Relaxed structures: La2Zn4Ga3Sn

One point defect at a time was put into La2Zn4Ga3Sn: Zn vacancy (site 3 of 3); Zn interstitial; B interstitial. The perfect cell has 30 atoms. Its lattice was held, and the atoms relaxed.

La2Zn4Ga3Sn (P-4m2), relaxed in r2SCAN:
{"group": "P-4m2", "cell": {"a": 4.379, "c": 10.633}, "sites": [["Ga", "1c", 0.5, 0.5, 0.5], ["Ga", "2g", 0, 0.5, 0.1259], ["La", "2g", 0, 0.5, 0.7617], ["Sn", "1d", 0, 0, 0.5], ["Zn", "1a", 0, 0, 0], ["Zn", "1b", 0.5, 0.5, 0], ["Zn", "2g", 0, 0.5, 0.355]]}

La2Zn4Ga3Sn (P-4m2), relaxed in PBEsol:
{"group": "P-4m2", "cell": {"a": 4.335, "c": 10.539}, "sites": [["Ga", "1c", 0.5, 0.5, 0.5], ["Ga", "2g", 0, 0.5, 0.1256], ["La", "2g", 0, 0.5, 0.7605], ["Sn", "1d", 0, 0, 0.5], ["Zn", "1a", 0, 0, 0], ["Zn", "1b", 0.5, 0.5, 0], ["Zn", "2g", 0, 0.5, 0.3544]]}

A neutral Zn vacancy (site 3 of 3) in La2Zn4Ga3Sn (P-4m2), 30-atom cell, relaxed in r2SCAN:
29
Lattice="4.3794 4.3794 0 -8.7588 4.3794 0 0 0 10.6331" pbc="T T T"
Zn -4.379 4.379 0.004
Zn -2.19 6.569 0.005
Ga -6.574 4.388 1.338
Ga -2.185 4.371 1.338
Ga 2.19 4.379 1.338
La 0 2.19 2.532
La -4.38 6.578 2.555
La 0.001 6.56 2.555
Zn -6.623 4.381 3.794
Zn -2.136 4.378 3.794
Zn 2.19 4.379 3.815
Ga -2.211 2.168 5.329
Ga 2.211 2.212 5.329
Sn -4.379 4.379 5.3
Ga -2.19 6.569 5.294
Sn 0.014 0.291 5.476
Sn -0.014 4.089 5.476
Zn 0.019 6.501 6.816
Zn -4.398 6.637 6.816
La -6.548 4.373 8.085
La -2.211 4.385 8.085
La 2.19 4.379 8.089
Ga 0 2.19 9.083
Ga -4.384 6.583 9.295
Ga 0.005 6.555 9.295
Zn 0 0.058 10.607
Zn -2.131 2.185 10.606
Zn 2.131 2.195 10.606
Zn 0 4.322 10.607

A neutral Zn vacancy (site 3 of 3) in La2Zn4Ga3Sn (P-4m2), 30-atom cell, relaxed in PBEsol:
29
Lattice="4.3355 4.3355 0 -8.671 4.3355 0 0 0 10.5388" pbc="T T T"
Zn -4.336 4.335 0.01
Zn -2.168 6.503 0.012
Ga -2.158 4.32 1.325
Ga 2.168 4.335 1.318
Ga -6.513 4.351 1.325
La 0 2.168 2.539
La -4.334 6.509 2.531
La -0.001 6.498 2.531
Zn -6.567 4.336 3.761
Zn -2.104 4.335 3.761
Zn 2.168 4.335 3.779
Ga -2.212 2.14 5.291
Sn -4.336 4.335 5.258
Ga -6.459 6.53 5.291
Ga -2.168 6.503 5.251
Sn 0.014 0.312 5.459
Sn -0.014 4.024 5.459
Zn 0.004 6.431 6.776
Zn -4.34 6.576 6.776
La -6.464 4.317 8.016
La 2.168 4.335 8.011
La -2.207 4.354 8.016
Ga 0 2.168 8.864
Ga -4.354 6.532 9.236
Ga 0.019 6.475 9.236
Zn 0.001 0.106 10.496
Zn -2.061 2.162 10.494
Zn 2.061 2.173 10.494
Zn -0.001 4.229 10.496

A neutral Zn interstitial in La2Zn4Ga3Sn (P-4m2), 30-atom cell, relaxed in r2SCAN:
31
Lattice="4.3794 4.3794 0 -8.7588 4.3794 0 0 0 10.6331" pbc="T T T"
Zn -2.248 2.224 0.045
Zn 4.293 4.293 0.008
Zn -4.357 4.446 0.01
Zn -2.301 6.507 0.048
Zn 2.199 2.236 0.06
Zn -0.046 4.39 0.051
Ga -6.608 4.371 1.28
Ga -2.234 4.39 1.395
Ga 2.146 4.394 1.362
La -0.084 2.193 2.447
La -0.045 6.571 2.493
La -4.441 6.558 2.612
Zn -6.664 4.315 3.688
Zn -2.274 4.252 3.818
Zn 2.132 4.548 3.775
Ga 1.821 2.193 4.823
Ga -1.901 6.55 5.032
Ga -2.186 2.196 5.427
Sn 4.291 4.333 5.381
Sn -4.492 4.449 5.364
Sn -0.052 4.379 5.354
Zn -3.434 6.532 6.831
Zn -4.385 2.245 6.908
Zn 0.163 2.163 6.923
Zn -5.759 6.603 6.858
La -2.126 4.26 8.182
La 2.1 4.577 8.246
La -6.603 4.32 8.385
Ga -4.454 6.557 9.166
Ga -0.008 2.191 9.368
Ga -0.087 6.578 9.357

A neutral Zn interstitial in La2Zn4Ga3Sn (P-4m2), 30-atom cell, relaxed in PBEsol:
31
Lattice="4.3355 4.3355 0 -8.671 4.3355 0 0 0 10.5388" pbc="T T T"
Zn -2.222 2.193 0.046
Zn 4.237 4.254 0.01
Zn -4.309 4.403 0.011
Zn -2.29 6.434 0.047
Zn 2.184 2.226 0.056
Zn -0.047 4.341 0.052
Ga -6.543 4.331 1.248
Ga -2.209 4.339 1.384
Ga 2.119 4.351 1.359
La -0.075 2.173 2.434
La -0.045 6.504 2.467
La -4.389 6.496 2.581
Zn -6.586 4.292 3.632
Zn 2.126 4.541 3.747
Zn -2.251 4.17 3.78
Ga 1.837 2.196 4.756
Ga -1.917 6.471 4.916
Sn -0.046 4.334 5.31
Sn -4.446 4.412 5.323
Sn -4.395 8.608 5.337
Ga -2.181 2.175 5.424
Zn -5.692 6.536 6.814
Zn -3.346 6.463 6.795
Zn 0.176 2.136 6.863
Zn -4.437 2.219 6.858
La -2.116 4.19 8.109
La 2.07 4.54 8.153
La -6.542 4.289 8.324
Ga -4.408 6.494 9.087
Ga -0.003 2.167 9.29
Ga -0.095 6.509 9.289

A neutral B interstitial in La2Zn4Ga3Sn (P-4m2), 30-atom cell, relaxed in r2SCAN:
31
Lattice="4.3794 4.3794 0 -8.7588 4.3794 0 0 0 10.6331" pbc="T T T"
Zn 0 0 0.026
Zn -4.368 4.335 0.035
Zn -0.011 4.424 0.035
Zn -2.25 2.219 0.055
Zn 2.19 2.19 0.07
Zn -2.13 6.539 0.055
Ga -6.568 4.359 1.352
Ga -2.19 4.379 1.391
Ga 2.189 4.4 1.352
La 0 2.205 2.515
La -4.38 6.554 2.515
La -4.379 2.19 2.566
Zn -6.586 4.262 3.763
Zn -2.19 4.379 3.817
Zn 2.206 4.497 3.763
Ga 2.19 2.19 4.896
Sn 0 0 5.343
Sn -4.384 4.397 5.323
Sn 0.004 4.361 5.323
Ga -2.171 2.211 5.361
Ga -2.208 6.548 5.361
Zn -4.379 2.19 6.854
B 2.19 2.19 6.935
Zn 0.062 2.196 6.951
Zn -4.441 6.563 6.951
La -2.19 4.379 8.095
La -6.58 4.314 8.185
La 2.2 4.445 8.185
Ga -4.379 2.19 9.293
Ga -0.029 2.221 9.399
Ga -4.35 6.538 9.399

A neutral B interstitial in La2Zn4Ga3Sn (P-4m2), 30-atom cell, relaxed in PBEsol:
31
Lattice="4.3355 4.3355 0 -8.671 4.3355 0 0 0 10.5388" pbc="T T T"
Zn 0 0 0.023
Zn -4.321 4.294 0.036
Zn -0.015 4.377 0.036
Zn -2.219 2.199 0.055
Zn 2.168 2.168 0.063
Zn -2.116 6.472 0.055
Ga -6.503 4.319 1.333
Ga 2.168 4.352 1.333
Ga -2.168 4.335 1.382
La -4.335 2.168 2.549
La 0 2.185 2.502
La -4.336 6.486 2.502
Zn -6.524 4.205 3.72
Zn 2.188 4.466 3.72
Zn -2.168 4.335 3.784
Ga 2.168 2.168 4.839
Sn 0 0 5.3
Ga -2.151 2.193 5.32
Sn 0.017 4.316 5.28
Sn -4.353 4.355 5.28
Ga -2.184 6.478 5.32
Zn -4.335 2.168 6.802
Zn 0.049 2.173 6.889
B 2.168 2.168 6.887
Zn -4.384 6.498 6.889
La -2.168 4.335 8.016
La -6.511 4.26 8.106
La 2.176 4.411 8.106
Ga -4.335 2.168 9.216
Ga -0.021 2.2 9.31
Ga -4.315 6.471 9.31
